Monoclinic Sn2CSi5 from first principles

This crystal was modelled from Sn2GeSi5 (Cm; itself made from GeSi7 by substitution) by replacing Ge by C.

Method
The geometry is from PBE (420 eV cutoff) under symmetry constraints. Values from the machine-learned potential MACE-MPA-0 follow a separate relaxation.

Computing times, on virtual CPUs of a shared Intel Xeon (Granite Rapids) server
Method | k-points | One run
PBE | 7×7×7 | 2.9 min on 1 CPU
HSEsol | 4×4×4 | 5.8 min on 2 CPUs
MACE-MPA-0 | n/a | under 1 s on 1 CPU
One run is the wall time to compute the 8-atom cell from scratch, at fixed geometry with those k-points, plus any analysis of its bands, orbitals and charges, which differs between methods.

The formation energy's elemental references include diamond-cubic C.

Structure
data_Sn2CSi5
_symmetry_space_group_name_H-M 'Cm'
_symmetry_Int_Tables_number 8
_cell_length_a 7.829
_cell_length_b 7.846
_cell_length_c 5.366
_cell_angle_alpha 90
_cell_angle_beta 92.52
_cell_angle_gamma 90
loop_
_atom_site_label
_atom_site_fract_x
_atom_site_fract_y
_atom_site_fract_z
Si1 0.4959 0.292 0.2346
Si2 0.2531 0.2675 0.4846
Si3 0.7864 0 0.7706
C1 0.9865 0 0.0176
Sn1 0.5177 0 0.0192
Sn2 0.2113 0 0.7542

Properties
Property | Method and value
Formation energy (eV/atom) | PBE gives 0.378, MACE-MPA-0 gives 0.271
Volume per atom (Å³) | PBE gives 20.58, MACE-MPA-0 gives 20.22
Bulk modulus (GPa) | PBE gives 79, MACE-MPA-0 gives 66
Shear modulus (GPa) | PBE gives 23, MACE-MPA-0 gives 20
Highest TO phonon at Γ (cm⁻¹) | PBE gives 546, MACE-MPA-0 gives 538

It has no band gap in PBE. The tight-binding model GFN1-xTB has no result, as it relaxes the crystal to another structure.

Stability
At 0 K, PBE finds no imaginary vibration at the zone centre. In PBE it is unstable against its elements.